Relaxed structures: Ca2Ta2O7

In Ca2Ta2O7, one Ta atom in 8 was replaced by Cu or Au. All runs used one cell of 44 atoms, in which the atoms and the lattice relaxed.

Ca2Ta2O7 (Fd-3m), relaxed in r2SCAN+D3(BJ):
{"group": "Fd-3m", "origin": 2, "cell": {"a": 10.403}, "sites": [["Ca", "16d", 0, 0, 0.5], ["O", "8b", 0.125, 0.125, 0.625], ["O", "48f", 0.0679, 0.375, 0.375], ["Ta", "16c", 0, 0, 0]]}

Cu substituting for Ta in Ca2Ta2O7 (Fd-3m), 1 in 8, spin-polarized, relaxed in r2SCAN:
{"group": "P2/m", "cell": {"a": 7.331, "b": 7.35, "c": 10.338, "beta": 90.91}, "sites": [["Ca", "1a", 0, 0, 0], ["Ca", "1d", 0.5, 0, 0], ["Ca", "1f", 0, 0.5, 0.5], ["Ca", "1h", 0.5, 0.5, 0.5], ["Ca", "4o", 0.252, 0.2447, 0.7433], ["Cu", "1g", 0.5, 0, 0.5], ["O", "2m", 0.2485, 0, 0.5695], ["O", "2m", 0.2501, 0, 0.1798], ["O", "2m", 0.2509, 0, 0.8755], ["O", "2n", 0.2494, 0.5, 0.9309], ["O", "2n", 0.2505, 0.5, 0.6247], ["O", "2n", 0.2592, 0.5, 0.3212], ["O", "4o", 0.0553, 0.1958, 0.374], ["O", "4o", 0.0605, 0.3062, 0.1254], ["O", "4o", 0.4463, 0.3064, 0.127], ["O", "4o", 0.4487, 0.1872, 0.3788], ["Ta", "1b", 0, 0.5, 0], ["Ta", "1c", 0, 0, 0.5], ["Ta", "1e", 0.5, 0.5, 0], ["Ta", "4o", 0.2562, 0.2469, 0.2548]]}

Cu substituting for Ta in Ca2Ta2O7 (Fd-3m), 1 in 8, spin-polarized, relaxed in r2SCAN+D3(BJ):
{"group": "P2/m", "cell": {"a": 7.309, "b": 7.329, "c": 10.31, "beta": 90.9}, "sites": [["Ca", "1a", 0, 0, 0], ["Ca", "1d", 0.5, 0, 0], ["Ca", "1f", 0, 0.5, 0.5], ["Ca", "1h", 0.5, 0.5, 0.5], ["Ca", "4o", 0.2518, 0.2449, 0.7436], ["Cu", "1g", 0.5, 0, 0.5], ["O", "2m", 0.2489, 0, 0.5699], ["O", "2m", 0.2502, 0, 0.1793], ["O", "2m", 0.251, 0, 0.8756], ["O", "2n", 0.2494, 0.5, 0.9302], ["O", "2n", 0.2506, 0.5, 0.6247], ["O", "2n", 0.2591, 0.5, 0.3216], ["O", "4o", 0.0547, 0.1963, 0.3741], ["O", "4o", 0.06, 0.3057, 0.1254], ["O", "4o", 0.4467, 0.3059, 0.1269], ["O", "4o", 0.4492, 0.1876, 0.3789], ["Ta", "1b", 0, 0.5, 0], ["Ta", "1c", 0, 0, 0.5], ["Ta", "1e", 0.5, 0.5, 0], ["Ta", "4o", 0.2563, 0.2468, 0.2549]]}

Au substituting for Ta in Ca2Ta2O7 (Fd-3m), 1 in 8, relaxed in r2SCAN:
{"group": "P2/m", "cell": {"a": 7.352, "b": 7.377, "c": 10.413, "beta": 90.3}, "sites": [["Au", "1g", 0.5, 0, 0.5], ["Ca", "1a", 0, 0, 0], ["Ca", "1d", 0.5, 0, 0], ["Ca", "1f", 0, 0.5, 0.5], ["Ca", "1h", 0.5, 0.5, 0.5], ["Ca", "4o", 0.2514, 0.2485, 0.7484], ["O", "2m", 0.2492, 0, 0.876], ["O", "2m", 0.25, 0, 0.5736], ["O", "2m", 0.2507, 0, 0.1834], ["O", "2n", 0.2483, 0.5, 0.6257], ["O", "2n", 0.2496, 0.5, 0.9327], ["O", "2n", 0.2525, 0.5, 0.3179], ["O", "4o", 0.0581, 0.1912, 0.3749], ["O", "4o", 0.0591, 0.3075, 0.1253], ["O", "4o", 0.4433, 0.3077, 0.1257], ["O", "4o", 0.4495, 0.1978, 0.3756], ["Ta", "1b", 0, 0.5, 0], ["Ta", "1c", 0, 0, 0.5], ["Ta", "1e", 0.5, 0.5, 0], ["Ta", "4o", 0.2515, 0.2494, 0.2508]]}

Au substituting for Ta in Ca2Ta2O7 (Fd-3m), 1 in 8, relaxed in PBEsol:
{"group": "P2/m", "cell": {"a": 7.333, "b": 7.363, "c": 10.388, "beta": 90.37}, "sites": [["Au", "1g", 0.5, 0, 0.5], ["Ca", "1a", 0, 0, 0], ["Ca", "1d", 0.5, 0, 0], ["Ca", "1f", 0, 0.5, 0.5], ["Ca", "1h", 0.5, 0.5, 0.5], ["Ca", "4o", 0.2513, 0.2484, 0.7483], ["O", "2m", 0.2491, 0, 0.8761], ["O", "2m", 0.2501, 0, 0.5743], ["O", "2m", 0.2507, 0, 0.183], ["O", "2n", 0.2482, 0.5, 0.6257], ["O", "2n", 0.2495, 0.5, 0.9321], ["O", "2n", 0.2529, 0.5, 0.3184], ["O", "4o", 0.0576, 0.1916, 0.3748], ["O", "4o", 0.0589, 0.3071, 0.1253], ["O", "4o", 0.444, 0.3073, 0.1258], ["O", "4o", 0.4506, 0.1983, 0.3758], ["Ta", "1b", 0, 0.5, 0], ["Ta", "1c", 0, 0, 0.5], ["Ta", "1e", 0.5, 0.5, 0], ["Ta", "4o", 0.252, 0.2493, 0.251]]}

Au substituting for Ta in Ca2Ta2O7 (Fd-3m), 1 in 8, relaxed in r2SCAN+D3(BJ):
{"group": "P2/m", "cell": {"a": 7.33, "b": 7.357, "c": 10.383, "beta": 90.32}, "sites": [["Au", "1g", 0.5, 0, 0.5], ["Ca", "1a", 0, 0, 0], ["Ca", "1d", 0.5, 0, 0], ["Ca", "1f", 0, 0.5, 0.5], ["Ca", "1h", 0.5, 0.5, 0.5], ["Ca", "4o", 0.2512, 0.2486, 0.7486], ["O", "2m", 0.2491, 0, 0.876], ["O", "2m", 0.2501, 0, 0.574], ["O", "2m", 0.2508, 0, 0.183], ["O", "2n", 0.2484, 0.5, 0.6257], ["O", "2n", 0.2496, 0.5, 0.9321], ["O", "2n", 0.2526, 0.5, 0.3184], ["O", "4o", 0.0576, 0.1918, 0.3749], ["O", "4o", 0.0586, 0.307, 0.1253], ["O", "4o", 0.4439, 0.3072, 0.1257], ["O", "4o", 0.45, 0.1981, 0.3757], ["Ta", "1b", 0, 0.5, 0], ["Ta", "1c", 0, 0, 0.5], ["Ta", "1e", 0.5, 0.5, 0], ["Ta", "4o", 0.2517, 0.2494, 0.2509]]}
